Relaxed structures from a DFT study of interstitial Cu in Al2O3 (R-3c)

They can include metastable forms and reference structures, such as a clean host or a free molecule. Learned potentials proposed many of the starting structures, and made any amorphous part.

A periodic cell (Al76CuO114, charge +2, atomic moments summing to 1 μB), relaxed in r2SCAN:
191
Lattice="7.1392 9.6176 4.3319 11.8987 -1.3739 -4.3319 -4.7595 10.9915 -4.3319" pbc="T T T"
O 7.871 8.125 -7.575
O 5.489 9.754 -7.588
O 8.064 10.985 -7.581
Al 7.145 9.614 -6.736
Al 7.134 6.873 -6.26
Al 9.523 10.994 -6.256
Al 4.74 10.96 -6.231
O 8.771 4.148 -5.408
O 6.214 5.503 -5.414
O 10.955 5.482 -5.407
O 8.789 6.734 -5.408
O 4.032 6.757 -5.415
O 1.652 8.355 -5.415
O 6.407 8.362 -5.421
O 11.163 8.351 -5.416
O 3.832 9.607 -5.416
O 8.59 9.621 -5.418
O 1.655 10.881 -5.424
O 6.401 10.901 -5.433
O 11.167 10.878 -5.416
O 4.042 12.456 -5.359
O 8.785 12.482 -5.425
O 10.976 13.739 -5.414
O 6.228 13.765 -5.356
O 8.798 15.004 -5.415
Al 7.061 4.143 -4.559
Al 11.964 4.165 -4.585
Al 0.004 8.25 -4.576
Al 4.759 8.238 -4.569
Al 9.518 8.263 -4.575
Al 2.361 12.355 -4.553
Al 7.155 12.36 -4.558
Al 11.892 12.364 -4.575
Al 9.524 16.489 -4.57
Cu 9.518 2.748 -4.332
Al 11.976 1.353 -4.104
Al 4.74 5.507 -4.088
Al 9.517 5.571 -4.064
Al -2.379 9.623 -4.095
Al 2.376 9.611 -4.088
Al 7.138 9.612 -4.091
Al 11.893 9.616 -4.094
Al 9.525 13.74 -4.088
Al 11.9 17.841 -4.089
Al 4.76 13.741 -3.938
O 8.082 0.013 -3.257
O 10.266 1.347 -3.256
O 12.61 2.873 -3.261
O 7.867 5.361 -3.25
O 12.622 5.385 -3.253
O 8.062 8.235 -3.258
O 5.488 9.502 -3.259
O 10.245 9.508 -3.252
O 7.869 11.098 -3.256
O -1.659 13.631 -3.254
O 8.068 16.491 -3.253
O 7.852 2.812 -3.185
O 5.678 4.12 -3.243
O 10.403 4.154 -3.188
O 3.105 5.385 -3.25
O 0.724 6.98 -3.24
O 5.49 6.977 -3.25
O 10.257 7 -3.241
O 3.303 8.242 -3.249
O 12.822 8.248 -3.247
O -1.452 8.254 -3.248
O 0.728 9.506 -3.249
O -1.653 11.104 -3.249
O 3.1 11.097 -3.25
O 12.62 11.101 -3.249
O 0.915 12.365 -3.247
O 5.689 12.355 -3.225
O 10.442 12.366 -3.249
O 3.095 13.626 -3.222
O 7.877 13.624 -3.249
O 12.632 13.623 -3.239
O 5.494 15.239 -3.221
O 10.251 15.227 -3.248
O 15.016 15.204 -3.231
O 12.827 16.484 -3.245
O 10.254 17.754 -3.249
Al 4.745 2.743 -2.395
Al 14.284 2.75 -2.404
Al -2.36 6.901 -2.433
Al 2.383 6.875 -2.409
Al 7.135 6.875 -2.402
Al 11.904 6.881 -2.397
Al -0.006 10.989 -2.407
Al 4.753 10.97 -2.414
Al 9.523 10.99 -2.41
Al 14.251 10.976 -2.43
Al 2.365 15.129 -2.408
Al 7.162 15.12 -2.411
Al 11.895 15.11 -2.408
Al 9.514 19.227 -2.404
Al 9.506 2.772 -2.091
Al 4.756 -0.005 -1.923
Al 2.394 4.127 -1.937
Al 7.106 4.141 -1.89
Al 11.926 4.137 -1.902
Al 4.761 8.238 -1.925
Al 9.517 8.25 -1.923
Al 14.273 8.232 -1.935
Al 0.005 8.251 -1.928
Al 7.154 12.349 -1.924
Al 2.357 12.359 -1.921
Al 11.893 12.363 -1.928
Al -0.003 16.489 -1.921
Al 4.765 16.509 -1.919
Al 9.525 16.49 -1.925
O 4.034 1.485 -1.082
O 6.218 2.746 -1.075
O 1.461 2.751 -1.088
O 4.034 4.011 -1.083
O -0.713 4.057 -1.146
O 1.671 5.61 -1.089
O 6.402 5.617 -1.079
O 11.164 5.605 -1.078
O 15.932 5.605 -1.079
O 3.839 6.872 -1.082
O 8.595 6.867 -1.09
O 13.355 6.865 -1.085
O 1.646 8.128 -1.079
O 6.411 8.132 -1.084
O 11.168 8.129 -1.082
O 15.92 8.113 -1.091
O 4.028 9.723 -1.086
O 8.792 9.729 -1.087
O 13.555 9.728 -1.079
O 1.451 10.988 -1.079
O 6.219 10.978 -1.09
O 10.981 10.989 -1.084
O 15.774 10.959 -1.144
O 4.025 12.24 -1.111
O 13.566 12.24 -1.071
O 8.795 12.25 -1.083
O 11.178 13.848 -1.078
O 1.642 13.855 -1.083
O 6.424 13.853 -1.11
O 3.83 15.124 -1.107
O 8.604 15.114 -1.085
O 1.65 16.381 -1.076
O 6.419 16.382 -1.083
O 4.031 17.977 -1.073
O 6.216 19.237 -1.083
O 8.754 4.02 -1.011
Al 4.759 13.738 -0.393
Al 16.659 9.542 -0.268
Al 2.399 1.363 -0.244
Al 4.753 5.5 -0.234
Al 9.518 5.521 -0.217
Al 2.374 9.616 -0.245
Al 7.144 9.612 -0.246
Al 11.879 9.606 -0.243
Al 9.524 13.735 -0.247
Al 2.381 17.867 -0.241
Al 4.755 2.752 0.248
Al 2.399 6.881 0.243
Al 7.134 6.875 0.246
Al 11.904 6.872 0.245
Al 4.76 10.966 0.217
Al 9.525 10.988 0.234
Al 2.364 15.119 0.226
Al 7.158 15.124 0.221
Al 14.213 10.949 0.253
O 5.524 12.467 1.011
O 3.291 13.714 1.024
O 5.477 15.023 1.027
O 5.484 4.237 1.083
O 3.298 5.499 1.084
O 8.06 5.509 1.09
O 5.487 6.759 1.087
O 10.25 6.765 1.086
O 3.11 8.358 1.083
O 7.867 8.355 1.084
O 12.633 8.359 1.078
O 5.683 9.62 1.09
O 10.439 9.615 1.082
O 3.114 10.882 1.078
O 7.876 10.871 1.079
O 12.607 10.877 1.089
O 10.244 12.477 1.083
O 8.06 13.742 1.075
Al 4.761 8.238 1.923
Al 9.517 8.25 1.925
Al 7.173 12.347 1.891
Al 4.772 13.715 2.091
Al 7.143 9.612 2.402
O 8.788 9.51 3.249
O 6.216 8.253 3.258
O 6.411 11.126 3.25

A periodic cell (Al76CuO114, charge +3, atomic moments summing to 1.9 μB), relaxed in r2SCAN:
191
Lattice="7.1392 9.6176 4.3319 11.8987 -1.3739 -4.3319 -4.7595 10.9915 -4.3319" pbc="T T T"
O 7.868 8.128 -7.571
O 5.49 9.733 -7.579
O 8.068 10.987 -7.579
Al 7.132 9.617 -6.742
Al 7.122 6.87 -6.264
Al 4.766 10.994 -6.254
Al 9.508 10.997 -6.268
O 8.821 4.246 -5.413
O 6.223 5.492 -5.416
O 11.102 5.577 -5.385
O 8.808 6.739 -5.416
O 4.034 6.755 -5.408
O 11.177 8.206 -5.385
O 1.668 8.358 -5.439
O 6.42 8.351 -5.405
O 3.844 9.616 -5.411
O 8.594 9.627 -5.421
O 11.163 10.847 -5.413
O 1.663 10.889 -5.413
O 6.412 10.876 -5.413
O 4.032 12.478 -5.416
O 8.786 12.483 -5.42
O 6.212 13.724 -5.415
O 10.97 13.74 -5.417
O 8.786 15.025 -5.432
Al -0.001 8.244 -4.752
Al 11.918 4.036 -4.59
Al 7.119 4.11 -4.577
Al 4.764 8.239 -4.577
Al 9.435 8.27 -4.59
Al 2.385 12.376 -4.579
Al 7.137 12.356 -4.567
Al 11.898 12.389 -4.577
Al 9.552 16.454 -4.534
Al 11.899 6.87 -4.29
Al 11.901 1.351 -4.088
Al 9.442 5.435 -4.081
Al 4.766 5.489 -4.098
Al -2.405 9.627 -4.111
Al 2.399 9.634 -4.111
Al 7.117 9.627 -4.088
Al 11.883 9.715 -4.081
Al 4.756 13.729 -4.087
Al 9.516 13.723 -4.086
Al 11.908 17.865 -4.087
O 8.067 0.003 -3.256
O 7.881 2.87 -3.26
O 12.634 2.883 -3.253
O 5.684 4.12 -3.252
O 10.47 4.142 -3.252
O 3.12 5.368 -3.253
O 12.644 5.47 -3.299
O 10.313 6.923 -3.299
O 0.764 6.977 -3.315
O -1.48 8.215 -3.315
O 8.077 8.226 -3.253
O 12.737 8.216 -3.299
O 0.714 9.539 -3.315
O 10.249 9.471 -3.252
O 10.443 12.349 -3.26
O 0.93 12.384 -3.253
O 7.867 13.621 -3.256
O 12.624 13.626 -3.252
O 14.987 15.223 -3.253
O 10.255 1.268 -3.249
O 7.85 5.385 -3.245
O 5.476 6.981 -3.244
O 3.273 8.249 -3.23
O 5.48 9.502 -3.248
O -1.642 11.076 -3.23
O 3.104 11.105 -3.239
O 7.869 11.093 -3.249
O 12.636 11.118 -3.245
O 5.683 12.362 -3.247
O -1.646 13.618 -3.244
O 3.11 13.631 -3.249
O 5.476 15.216 -3.243
O 10.25 15.211 -3.249
O 8.076 16.473 -3.205
O 12.817 16.488 -3.248
O 10.261 17.744 -3.243
Al 9.516 2.739 -2.401
Al 14.29 2.736 -2.399
Al 4.761 2.755 -2.409
Al 2.407 6.827 -2.449
Al -2.431 6.867 -2.449
Al 7.122 6.865 -2.399
Al 0.022 11.037 -2.449
Al 4.761 10.998 -2.411
Al 9.512 10.998 -2.401
Al 14.281 11.009 -2.399
Al 2.372 15.112 -2.409
Al 7.133 15.087 -2.408
Al 11.903 15.108 -2.409
Al 9.544 19.244 -2.408
Al -0.001 8.244 -2.283
Cu 11.899 6.869 -2.039
Al 4.769 0.023 -1.911
Al 2.387 4.107 -1.932
Al 7.136 4.117 -1.923
Al 11.889 4.075 -1.898
Al 4.768 8.25 -1.936
Al 9.483 8.274 -1.898
Al 14.322 8.26 -1.898
Al 2.388 12.38 -1.933
Al 7.137 12.358 -1.922
Al 11.895 12.371 -1.923
Al 16.658 12.354 -1.936
Al 0.006 16.488 -1.923
Al 4.734 16.484 -1.911
Al 9.533 16.467 -1.911
O 4.031 1.491 -1.076
O 1.455 2.758 -1.073
O 6.216 2.752 -1.087
O -0.736 4.004 -1.089
O 4.03 4.018 -1.084
O 8.793 4.012 -1.091
O 1.658 5.633 -1.085
O 6.414 5.612 -1.085
O 15.926 5.61 -1.091
O 3.811 6.891 -1.082
O 8.618 6.861 -1.101
O 6.416 8.132 -1.088
O 15.944 8.136 -1.083
O 1.517 8.201 -1.053
O 4.039 9.727 -1.09
O 8.779 9.74 -1.083
O 13.531 9.715 -1.101
O 1.431 10.986 -1.085
O 6.212 10.992 -1.081
O 10.975 10.988 -1.091
O 15.732 10.986 -1.088
O 4.022 12.248 -1.073
O 13.551 12.248 -1.085
O 8.789 12.252 -1.084
O 1.643 13.848 -1.085
O 6.405 13.845 -1.079
O 11.173 13.849 -1.087
O 3.831 15.112 -1.076
O 8.598 15.098 -1.081
O 1.647 16.374 -1.087
O 6.404 16.359 -1.107
O 4.016 17.979 -1.081
O 6.205 19.249 -1.107
O 11.189 5.523 -0.94
O 13.419 6.929 -0.94
O 11.086 8.157 -0.94
Al 2.443 9.678 -0.259
Al 2.381 1.381 -0.245
Al 4.779 5.485 -0.245
Al 9.473 5.483 -0.203
Al 7.13 9.624 -0.235
Al 16.666 9.622 -0.235
Al 11.91 9.664 -0.203
Al 4.752 13.738 -0.245
Al 9.525 13.729 -0.246
Al 2.367 17.861 -0.247
Al 4.761 2.758 0.234
Al 7.126 6.879 0.246
Al 4.777 11.006 0.244
Al 9.511 10.999 0.245
Al 14.293 10.998 0.246
Al 2.369 15.111 0.234
Al 7.143 15.088 0.221
Al 2.47 6.834 0.25
Al 11.898 6.87 0.428
O 5.488 4.237 1.08
O 3.309 5.481 1.087
O 8.047 5.501 1.083
O 5.472 6.764 1.072
O 10.227 6.752 1.126
O 3.077 8.371 1.08
O 7.861 8.359 1.076
O 12.632 8.376 1.126
O 5.671 9.622 1.082
O 10.438 9.633 1.089
O 3.084 10.875 1.079
O 7.863 10.88 1.085
O 12.638 10.89 1.083
O 5.488 12.486 1.084
O 10.249 12.474 1.084
O 8.064 13.742 1.093
O 3.307 13.75 1.088
O 5.506 15.023 1.102
Al 4.768 8.246 1.931
Al 9.498 8.262 1.925
Al 7.143 12.36 1.922
Al 7.133 9.623 2.409
O 6.215 8.245 3.247
O 8.787 9.514 3.253
O 6.412 11.107 3.25

A periodic cell (Al32CuO48, charge +3, atomic moments summing to 1.9 μB), relaxed in r2SCAN:
81
Lattice="-4.7595 -8.2436 0 -9.5189 0 0 -4.7595 -2.7479 -8.6638" pbc="T T T"
Al -14.293 -8.232 -8.462
Al -11.907 -4.085 -8.462
Al -7.178 -4.091 -8.46
Al -9.545 -8.221 -8.26
O -13.53 -6.733 -7.683
O -6.26 -5.504 -7.679
O -13.587 -4.172 -7.691
O -13.376 -9.586 -7.605
O -8.597 -9.585 -7.557
O -11.199 -8.35 -7.554
O -15.922 -8.31 -7.575
O -8.835 -6.718 -7.567
O -11.028 -5.456 -7.571
O -8.807 -4.214 -7.596
O -11.202 -2.605 -7.604
O -6.434 -2.641 -7.566
Al -11.913 -6.861 -6.774
Al -7.187 -6.847 -6.792
Al -9.548 -2.722 -6.793
Al -4.766 -2.711 -6.779
Al -14.294 -5.471 -6.659
Al -16.676 -9.597 -6.274
Al -11.92 -9.584 -6.274
Al -9.548 -5.46 -6.276
O -15.047 -9.715 -5.437
O -10.27 -9.735 -5.423
O -12.658 -8.073 -5.416
O -7.868 -8.099 -5.429
O -15.104 -6.752 -5.42
O -10.491 -6.832 -5.43
O -7.896 -5.655 -5.432
O -12.767 -5.522 -5.417
O -5.428 -4.117 -5.447
O -10.241 -3.982 -5.434
O -12.855 -2.735 -5.416
O -8.139 -2.641 -5.432
Al -14.303 -8.293 -4.618
Al -9.543 -8.216 -4.591
Al -11.844 -4.05 -4.618
Cu -7.214 -4.067 -4.602
Al -4.779 -5.464 -4.356
Al -11.85 -6.879 -4.092
Al -7.237 -6.886 -4.091
Al -9.541 -2.71 -4.114
Al -4.777 -2.636 -4.093
O -10.988 -8.229 -3.265
O -6.218 -8.193 -3.288
O -8.838 -6.951 -3.266
O -13.582 -6.805 -3.285
O -6.296 -5.436 -3.269
O -11.221 -5.345 -3.289
O -3.981 -4.177 -3.284
O -11.219 -2.843 -3.278
O -8.816 -1.192 -3.273
O -4.041 -1.209 -3.268
O -8.632 -4.078 -3.232
O -6.397 -2.83 -3.237
Al -9.554 -5.49 -2.423
Al -7.162 -1.324 -2.421
Al -2.409 -1.339 -2.434
Al -4.774 -5.469 -2.046
Al -14.319 -8.232 -1.927
Al -9.538 -8.218 -1.921
Al -11.9 -4.093 -1.931
Al -7.168 -4.067 -1.927
O -12.654 -8.29 -1.133
O -7.882 -8.331 -1.101
O -10.272 -6.726 -1.103
O -8.053 -5.481 -1.133
O -10.254 -4.221 -1.147
O -7.885 -2.579 -1.143
O -3.16 -2.628 -1.132
O -10.489 -1.352 -1.149
O -5.707 -1.344 -1.097
O -5.491 -6.766 -1.021
O -12.817 -5.433 -1.024
O -5.55 -4.209 -1.02
Al -9.541 -2.717 -0.446
Al -7.176 -6.854 -0.243
Al -11.905 -6.845 -0.243
Al -4.787 -2.705 -0.244

A periodic cell (Al32CuO48, charge -1), relaxed in r2SCAN:
81
Lattice="-4.7595 -8.2436 0 -9.5189 0 0 -4.7595 -2.7479 -8.6638" pbc="T T T"
Al -14.261 -8.258 -8.393
Al -9.501 -8.272 -8.416
Al -11.873 -4.16 -8.332
Al -7.209 -4.073 -8.168
O -6.098 -2.547 -7.839
O -9.021 -4.38 -7.719
O -13.322 -9.649 -7.623
O -8.527 -9.609 -7.555
O -11.166 -8.37 -7.583
O -8.794 -6.821 -7.56
O -15.895 -8.364 -7.541
O -13.574 -6.782 -7.538
O -11.046 -5.588 -7.541
O -6.226 -5.509 -7.528
O -13.525 -4.275 -7.539
O -11.138 -2.654 -7.527
Al -11.934 -6.936 -6.691
Al -7.155 -6.893 -6.701
Al -9.44 -2.818 -6.726
Al -4.634 -2.769 -6.732
Al -11.733 -9.844 -6.552
O -7.639 -3.352 -6.419
Al -9.564 -5.554 -6.284
Al -16.616 -9.624 -6.22
Al -14.276 -5.506 -6.21
O -10.154 -9.753 -5.456
O -15.021 -9.717 -5.36
O -7.861 -8.152 -5.382
O -15.234 -6.853 -5.376
O -10.457 -6.911 -5.382
O -7.927 -5.663 -5.389
O -12.623 -5.592 -5.377
O -10.207 -4.029 -5.387
O -5.429 -4.012 -5.375
O -12.769 -2.766 -5.389
O -12.699 -8.028 -5.339
Al -7.244 -4.006 -4.76
Al -9.511 -8.269 -4.556
Cu -7.694 -1.621 -4.554
Al -14.37 -8.199 -4.512
Al -11.884 -4.137 -4.543
Al -11.924 -6.87 -4.059
Al -7.181 -6.834 -4.062
Al -4.753 -2.781 -4.06
Al -9.557 -2.805 -3.979
O -11.01 -8.274 -3.214
O -6.262 -8.231 -3.202
O -13.567 -6.983 -3.209
O -8.817 -7.012 -3.211
O -11.174 -5.406 -3.22
O -6.425 -5.378 -3.245
O -8.639 -4.182 -3.17
O -3.826 -4.146 -3.228
O -11.191 -2.886 -3.205
O -4.033 -1.279 -3.218
O -6.326 -2.849 -3.105
O -8.876 -1.253 -3.013
Al -9.541 -5.533 -2.362
Al -4.779 -5.497 -2.413
Al -2.386 -1.401 -2.305
Al -7.14 -1.388 -2.228
Al -7.151 -4.14 -1.967
Al -9.527 -8.276 -1.902
Al -11.91 -4.145 -1.888
Al -14.296 -8.25 -1.833
O -10.252 -6.786 -1.057
O -5.475 -6.717 -1.129
O -12.806 -5.522 -1.054
O -8.064 -5.511 -1.075
O -5.501 -4.275 -1.07
O -3.133 -2.687 -1.081
O -12.634 -8.36 -0.986
O -7.89 -8.381 -1.038
O -10.262 -4.264 -1.038
O -7.875 -2.675 -1.027
O -10.465 -1.41 -1.049
O -5.713 -1.382 -1.046
Al -7.113 -6.87 -0.35
Al -4.779 -2.813 -0.283
Al -11.878 -6.88 -0.188
Al -9.549 -2.759 -0.208

A periodic cell (Al32CuO48, charge +3, net moment 2 μB), relaxed in HSE06:
81
Lattice="-4.7595 -8.2436 0 -9.5189 0 0 -4.7595 -2.7479 -8.6638" pbc="T T T"
Al -9.516 -8.264 -8.437
Al -11.916 -4.114 -8.438
Al -7.124 -4.111 -8.437
Al -14.279 -8.244 -8.248
O -8.751 -6.756 -7.663
O -10.995 -5.532 -7.664
O -8.812 -4.201 -7.662
O -8.59 -9.615 -7.579
O -11.147 -8.339 -7.553
O -6.242 -5.486 -7.554
O -13.549 -4.242 -7.578
O -11.166 -2.663 -7.553
O -6.416 -2.633 -7.577
O -13.329 -9.609 -7.541
O -15.935 -8.383 -7.54
O -13.569 -6.739 -7.541
Al -11.926 -6.867 -6.765
Al -7.128 -6.897 -6.765
Al -9.5 -2.725 -6.765
Al -4.758 -2.75 -6.759
Al -9.52 -5.497 -6.621
Al -16.668 -9.626 -6.248
Al -11.889 -9.624 -6.248
Al -14.28 -5.486 -6.248
O -15.007 -9.757 -5.411
O -10.255 -9.753 -5.41
O -12.606 -8.121 -5.411
O -7.868 -8.104 -5.4
O -15.223 -6.86 -5.409
O -10.338 -6.837 -5.424
O -12.601 -5.626 -5.4
O -7.947 -5.54 -5.423
O -10.268 -4.119 -5.425
O -5.466 -4.008 -5.41
O -8.087 -2.765 -5.399
O -12.835 -2.734 -5.41
Al -9.505 -8.33 -4.586
Al -14.278 -8.246 -4.579
Al -11.977 -4.094 -4.587
Al -7.072 -4.07 -4.586
Cu -9.519 -5.497 -4.332
Al -11.965 -6.924 -4.077
Al -7.06 -6.901 -4.076
Al -9.532 -2.664 -4.077
Al -4.759 -2.748 -4.084
O -6.202 -8.261 -3.253
O -10.95 -8.229 -3.264
O -13.571 -6.986 -3.253
O -6.436 -5.369 -3.263
O -3.814 -4.135 -3.254
O -11.17 -2.891 -3.263
O -6.431 -2.873 -3.252
O -8.782 -1.242 -3.253
O -4.03 -1.237 -3.252
O -8.769 -6.876 -3.238
O -11.09 -5.455 -3.24
O -8.699 -4.158 -3.239
Al -4.758 -5.508 -2.415
Al -7.148 -1.37 -2.415
Al -2.369 -1.369 -2.415
Al -9.517 -5.498 -2.042
Al -9.537 -8.27 -1.898
Al -14.279 -8.245 -1.904
Al -11.909 -4.097 -1.898
Al -7.111 -4.128 -1.898
O -12.621 -8.362 -1.086
O -7.871 -8.331 -1.11
O -5.489 -6.753 -1.085
O -12.795 -5.509 -1.109
O -5.468 -4.256 -1.123
O -7.89 -2.655 -1.11
O -3.102 -2.611 -1.123
O -10.447 -1.379 -1.085
O -5.708 -1.385 -1.122
O -10.225 -6.794 -1.001
O -8.042 -5.463 -0.999
O -10.286 -4.238 -1
Al -4.758 -2.751 -0.415
Al -11.913 -6.883 -0.226
Al -7.121 -6.88 -0.226
Al -9.521 -2.731 -0.226

A periodic cell (Al32CuO48, charge +2, net moment 1 μB), relaxed in HSE06:
81
Lattice="-4.7595 -8.2436 0 -9.5189 0 0 -4.7595 -2.7479 -8.6638" pbc="T T T"
Al -9.52 -8.266 -8.44
Al -11.91 -4.117 -8.435
Al -7.124 -4.116 -8.44
Al -14.274 -8.246 -8.264
O -8.752 -6.763 -7.666
O -10.985 -5.527 -7.657
O -8.806 -4.212 -7.654
O -8.593 -9.619 -7.574
O -11.16 -8.357 -7.574
O -6.216 -5.487 -7.575
O -13.544 -4.237 -7.575
O -11.168 -2.658 -7.558
O -6.416 -2.641 -7.579
O -13.338 -9.624 -7.542
O -15.933 -8.377 -7.541
O -13.551 -6.745 -7.543
Al -7.121 -6.876 -6.759
Al -4.759 -2.753 -6.751
Al -11.902 -6.878 -6.747
Al -9.51 -2.745 -6.747
Al -9.507 -5.519 -6.588
Al -16.664 -9.624 -6.244
Al -11.894 -9.629 -6.249
Al -14.268 -5.492 -6.248
O -10.395 -6.892 -5.477
O -7.865 -5.567 -5.479
O -15.004 -9.76 -5.403
O -10.254 -9.754 -5.416
O -12.618 -8.134 -5.407
O -7.871 -8.112 -5.408
O -15.203 -6.872 -5.414
O -12.604 -5.62 -5.395
O -10.256 -4.109 -5.415
O -5.463 -4.011 -5.412
O -8.081 -2.767 -5.4
O -12.828 -2.737 -5.404
Al -9.521 -8.309 -4.601
Al -14.276 -8.249 -4.576
Al -11.96 -4.101 -4.567
Al -7.081 -4.091 -4.59
Cu -9.518 -5.497 -4.332
Al -11.955 -6.903 -4.074
Al -7.077 -6.894 -4.096
Al -9.516 -2.686 -4.061
Al -4.76 -2.745 -4.087
O -6.209 -8.258 -3.259
O -10.956 -8.227 -3.263
O -13.574 -6.983 -3.251
O -6.433 -5.375 -3.268
O -11.166 -2.883 -3.255
O -6.419 -2.861 -3.256
O -4.032 -1.234 -3.259
O -8.781 -6.886 -3.248
O -11.171 -5.427 -3.183
O -8.642 -4.103 -3.186
O -3.834 -4.122 -3.249
O -8.783 -1.241 -3.247
Al -4.769 -5.503 -2.416
Al -7.143 -1.365 -2.414
Al -2.373 -1.37 -2.419
Al -9.531 -5.476 -2.075
Al -14.278 -8.241 -1.912
Al -9.528 -8.25 -1.916
Al -11.916 -4.118 -1.904
Al -7.136 -4.117 -1.916
O -12.621 -8.354 -1.084
O -7.87 -8.337 -1.105
O -5.493 -6.758 -1.088
O -12.821 -5.508 -1.088
O -5.487 -4.25 -1.121
O -7.877 -2.637 -1.089
O -3.104 -2.618 -1.122
O -10.444 -1.376 -1.089
O -5.699 -1.371 -1.121
O -10.231 -6.783 -1.009
O -8.053 -5.469 -1.006
O -10.286 -4.232 -0.997
Al -4.763 -2.749 -0.398
Al -11.913 -6.878 -0.223
Al -7.127 -6.878 -0.228
Al -9.517 -2.729 -0.223

A periodic cell (Al32CuO48, charge +1), relaxed in HSE06:
81
Lattice="-4.7595 -8.2436 0 -9.5189 0 0 -4.7595 -2.7479 -8.6638" pbc="T T T"
Al -9.525 -8.257 -8.435
Al -11.908 -4.115 -8.434
Al -7.129 -4.123 -8.432
Al -14.279 -8.247 -8.304
O -13.35 -9.626 -7.552
O -8.601 -9.614 -7.576
O -15.937 -8.36 -7.552
O -11.171 -8.366 -7.585
O -13.551 -6.753 -7.555
O -8.773 -6.756 -7.636
O -10.988 -5.522 -7.639
O -6.208 -5.493 -7.587
O -13.544 -4.235 -7.576
O -8.808 -4.222 -7.635
O -11.179 -2.634 -7.585
O -6.416 -2.644 -7.575
Al -11.905 -6.888 -6.745
Al -7.127 -6.866 -6.748
Al -9.531 -2.744 -6.745
Al -4.759 -2.75 -6.746
Al -9.534 -5.504 -6.512
Al -16.664 -9.613 -6.248
Al -11.9 -9.629 -6.248
Al -14.27 -5.495 -6.25
O -10.437 -6.917 -5.477
O -7.809 -5.578 -5.489
O -10.303 -3.993 -5.486
O -15.008 -9.727 -5.409
O -10.256 -9.748 -5.414
O -12.629 -8.139 -5.411
O -7.874 -8.115 -5.406
O -15.191 -6.874 -5.411
O -12.61 -5.616 -5.406
O -5.464 -4.011 -5.415
O -8.076 -2.766 -5.403
O -12.83 -2.731 -5.414
Al -9.521 -8.289 -4.58
Al -14.275 -8.244 -4.571
Al -11.938 -4.102 -4.582
Al -7.087 -4.096 -4.583
Cu -9.459 -5.469 -4.328
Al -11.936 -6.891 -4.082
Al -7.094 -6.9 -4.083
Al -9.518 -2.695 -4.079
Al -4.755 -2.748 -4.092
O -10.963 -8.231 -3.258
O -6.432 -5.379 -3.26
O -3.842 -4.123 -3.253
O -11.165 -2.878 -3.258
O -6.403 -2.855 -3.253
O -4.027 -1.269 -3.253
O -6.204 -8.263 -3.248
O -13.568 -6.981 -3.248
O -8.741 -7.011 -3.183
O -11.21 -5.414 -3.189
O -8.603 -4.054 -3.168
O -8.779 -1.241 -3.249
Al -4.769 -5.5 -2.415
Al -7.137 -1.367 -2.414
Al -2.372 -1.381 -2.413
Al -9.531 -5.501 -2.147
Al -9.508 -8.257 -1.918
Al -14.277 -8.245 -1.917
Al -11.914 -4.128 -1.919
Al -7.14 -4.109 -1.916
O -12.624 -8.352 -1.087
O -7.861 -8.363 -1.076
O -5.496 -6.761 -1.089
O -12.829 -5.503 -1.079
O -5.49 -4.245 -1.111
O -7.869 -2.629 -1.077
O -3.103 -2.636 -1.11
O -10.439 -1.382 -1.088
O -5.689 -1.373 -1.11
O -10.236 -6.78 -1.027
O -8.059 -5.48 -1.029
O -10.273 -4.242 -1.025
Al -4.76 -2.75 -0.357
Al -11.912 -6.874 -0.228
Al -7.133 -6.881 -0.23
Al -9.515 -2.739 -0.231

A periodic cell (Al32CuO48, charge -1), relaxed in HSE06:
81
Lattice="-4.7595 -8.2436 0 -9.5189 0 0 -4.7595 -2.7479 -8.6638" pbc="T T T"
Al -14.289 -8.233 -8.431
Al -11.883 -4.125 -8.409
Al -9.534 -8.232 -8.309
Al -7.005 -4.097 -8.162
O -6.22 -5.798 -7.818
O -11.187 -10.601 -7.73
O -13.399 -9.569 -7.575
O -11.19 -8.241 -7.55
O -13.519 -6.749 -7.605
O -13.541 -4.231 -7.621
O -8.599 -9.619 -7.521
O -15.924 -8.402 -7.548
O -8.797 -6.747 -7.533
O -10.952 -5.457 -7.546
O -8.753 -4.209 -7.529
O -11.178 -2.647 -7.548
Al -7.155 -6.932 -6.726
Al -11.903 -6.808 -6.708
Al -9.525 -2.712 -6.723
Al -4.842 -2.747 -6.747
Al -14.373 -5.489 -6.501
O -6.144 -4.057 -6.434
Al -11.918 -9.53 -6.315
Al -16.68 -9.646 -6.212
Al -9.519 -5.489 -6.22
O -15.03 -9.725 -5.382
O -10.282 -9.746 -5.411
O -7.878 -8.153 -5.385
O -12.643 -8.103 -5.389
O -15.206 -6.906 -5.423
O -10.432 -6.873 -5.388
O -12.583 -5.602 -5.405
O -7.881 -5.65 -5.386
O -10.235 -3.993 -5.387
O -12.839 -2.758 -5.379
O -8.099 -2.643 -5.426
Al -7.083 -4.026 -4.861
Al -9.531 -8.258 -4.552
Al -14.283 -8.252 -4.546
Al -11.888 -4.102 -4.533
Cu -5.082 -5.012 -4.385
Al -11.885 -6.855 -4.077
Al -9.502 -2.737 -4.066
Al -7.158 -6.867 -4.038
Al -4.789 -2.734 -3.997
O -8.546 -4.116 -3.291
O -10.978 -8.229 -3.229
O -6.207 -8.246 -3.216
O -13.527 -6.954 -3.199
O -8.808 -6.98 -3.241
O -11.147 -5.378 -3.246
O -11.137 -2.829 -3.207
O -8.793 -1.237 -3.216
O -4.037 -1.246 -3.227
O -3.736 -4.097 -3.071
O -6.419 -2.77 -3.137
O -6.411 -5.562 -2.975
Al -9.492 -5.475 -2.436
Al -7.145 -1.331 -2.363
Al -2.393 -1.357 -2.314
Al -4.695 -5.518 -2.169
Al -7.105 -4.103 -1.981
Al -14.28 -8.236 -1.896
Al -9.518 -8.222 -1.902
Al -11.863 -4.092 -1.861
O -10.194 -4.26 -1.151
O -12.62 -8.341 -1.058
O -7.877 -8.308 -1.109
O -10.256 -6.752 -1.067
O -8.076 -5.457 -1.079
O -7.853 -2.628 -1.076
O -3.099 -2.604 -1.056
O -5.413 -6.751 -1
O -12.772 -5.479 -0.983
O -5.465 -4.212 -1.02
O -10.432 -1.346 -1.029
O -5.666 -1.337 -1.027
Al -7.16 -6.819 -0.318
Al -9.503 -2.776 -0.344
Al -11.883 -6.877 -0.187
Al -4.714 -2.711 -0.21
